RuCoPtSi6 (I4mm)

This crystal was built from RuCoNiSi6 (I4mm; itself made from NiSi2 by substitution) by replacing Ni by Pt.

We optimised the atoms and lattice with plane-wave PBEsol in VASP, keeping the symmetry. For comparison we relaxed it with the machine-learned potential PET-OMat-S.

Computing times, on virtual CPUs of a shared server
Method | k-points | One run
PBEsol (VASP) | 9×9×9 | 3.7 min on 4 CPUs
PET-OMat-S | n/a | under 1 s on 1 CPU
One run is the wall time to compute the 9-atom cell from scratch, at fixed geometry with those k-points, plus any analysis of its bands, orbitals and charges, which differs between methods.

A machine-learned potential finds that this structure, once disturbed, distorts and gains at least 14 meV per atom. The density of states is a broadened average over interpolated bands, and can be 20% or more from the value at the Fermi level itself. The properties listed below are for a state with no moment on Co.

Tetragonal, I4mm (No. 107), with a = 3.830 Å, c = 17.600 Å
Si 4b (0, 1/2, 0.4204), 4b (0, 1/2, 0.2389), 4b (0, 1/2, 0.0911)
Co 2a (0, 0, 0.6672)
Pt 2a (0, 0, 0.3281)
Ru 2a (0, 0, 0.0040)

At 0 K, PET-OMat-S finds no imaginary vibration at the zone centre.

Property | PBEsol | PET-OMat-S
Formation energy (eV/atom) | −0.487 | −0.407
Volume per atom (Å³) | 14.34 | 14.75
Bulk modulus (GPa) | n/a | 156
Density of states at E_F (states/eV per atom) | 0.38 | n/a

It has no band gap in PBEsol.